Relaxed structures: MoCl6

Hydrostatic pressure was applied to MoCl6. The atoms and the lattice relaxed at each pressure.

MoCl6 (P-31m), relaxed in rVV10 (our DFT code):
{"group": "P-31m", "cell": {"a": 6.006, "c": 5.503}, "sites": [["Cl", "6k", 0, 0.3158, 0.2442], ["Mo", "1a", 0, 0, 0]]}

MoCl6 (P-31m), relaxed in r2SCAN+D3(BJ) (our DFT code):
{"group": "P-31m", "cell": {"a": 6.025, "c": 5.537}, "sites": [["Cl", "6k", 0, 0.3109, 0.2396], ["Mo", "1a", 0, 0, 0]]}

MoCl6 (P-31m), relaxed in optB86b-vdW (VASP):
{"group": "P-31m", "cell": {"a": 5.978, "c": 5.479}, "sites": [["Cl", "6k", 0, 0.3143, 0.2429], ["Mo", "1a", 0, 0, 0]]}

MoCl6 (P-31m), relaxed in LDA (SIESTA):
{"group": "P-31m", "cell": {"a": 5.771, "c": 5.262}, "sites": [["Cl", "6k", 0, 0.3225, 0.2508], ["Mo", "1a", 0, 0, 0]]}

MoCl6 (P-31m), at 0.5 GPa, relaxed in rVV10 (our DFT code):
{"group": "P-31m", "cell": {"a": 5.952, "c": 5.459}, "sites": [["Cl", "6k", 0, 0.3184, 0.2459], ["Mo", "1a", 0, 0, 0]]}

MoCl6 (P-31m), at 0.5 GPa, relaxed in r2SCAN+D3(BJ) (our DFT code):
{"group": "P-31m", "cell": {"a": 5.957, "c": 5.477}, "sites": [["Cl", "6k", 0, 0.3142, 0.242], ["Mo", "1a", 0, 0, 0]]}

MoCl6 (P-31m), at 0.5 GPa, relaxed in LDA (SIESTA):
{"group": "P-31m", "cell": {"a": 5.734, "c": 5.239}, "sites": [["Cl", "6k", 0, 0.3244, 0.2517], ["Mo", "1a", 0, 0, 0]]}

MoCl6 (P-31m), at 1 GPa, relaxed in rVV10 (our DFT code):
{"group": "P-31m", "cell": {"a": 5.907, "c": 5.422}, "sites": [["Cl", "6k", 0, 0.3205, 0.2474], ["Mo", "1a", 0, 0, 0]]}

MoCl6 (P-31m), at 1 GPa, relaxed in r2SCAN+D3(BJ) (our DFT code):
{"group": "P-31m", "cell": {"a": 5.904, "c": 5.431}, "sites": [["Cl", "6k", 0, 0.3167, 0.2438], ["Mo", "1a", 0, 0, 0]]}

MoCl6 (P-31m), at 1 GPa, relaxed in LDA (SIESTA):
{"group": "P-31m", "cell": {"a": 5.701, "c": 5.219}, "sites": [["Cl", "6k", 0, 0.326, 0.2525], ["Mo", "1a", 0, 0, 0]]}

MoCl6 (P-31m), at 1.5 GPa, relaxed in HSE06+D3 (VASP):
{"group": "P-31m", "cell": {"a": 5.94, "c": 5.457}, "sites": [["Cl", "6k", 0, 0.3119, 0.2405], ["Mo", "1a", 0, 0, 0]]}

MoCl6 (P-31m), at 1.5 GPa, relaxed in rVV10 (our DFT code):
{"group": "P-31m", "cell": {"a": 5.87, "c": 5.39}, "sites": [["Cl", "6k", 0, 0.3223, 0.2486], ["Mo", "1a", 0, 0, 0]]}

MoCl6 (P-31m), at 1.5 GPa, relaxed in r2SCAN+D3(BJ) (our DFT code):
{"group": "P-31m", "cell": {"a": 5.861, "c": 5.392}, "sites": [["Cl", "6k", 0, 0.3187, 0.2454], ["Mo", "1a", 0, 0, 0]]}

MoCl6 (P-31m), at 1.5 GPa, relaxed in LDA (SIESTA):
{"group": "P-31m", "cell": {"a": 5.673, "c": 5.198}, "sites": [["Cl", "6k", 0, 0.3273, 0.2533], ["Mo", "1a", 0, 0, 0]]}

MoCl6 (P-31m), at 2 GPa, relaxed in rVV10 (our DFT code):
{"group": "P-31m", "cell": {"a": 5.836, "c": 5.365}, "sites": [["Cl", "6k", 0, 0.3239, 0.2495], ["Mo", "1a", 0, 0, 0]]}

MoCl6 (P-31m), at 2 GPa, relaxed in r2SCAN+D3(BJ) (our DFT code):
{"group": "P-31m", "cell": {"a": 5.823, "c": 5.36}, "sites": [["Cl", "6k", 0, 0.3205, 0.2466], ["Mo", "1a", 0, 0, 0]]}

MoCl6 (P-31m), at 2 GPa, relaxed in optB86b-vdW (VASP):
{"group": "P-31m", "cell": {"a": 5.794, "c": 5.326}, "sites": [["Cl", "6k", 0, 0.3232, 0.2489], ["Mo", "1a", 0, 0, 0]]}

MoCl6 (P-31m), at 2 GPa, relaxed in LDA (SIESTA):
{"group": "P-31m", "cell": {"a": 5.647, "c": 5.179}, "sites": [["Cl", "6k", 0, 0.3287, 0.254], ["Mo", "1a", 0, 0, 0]]}
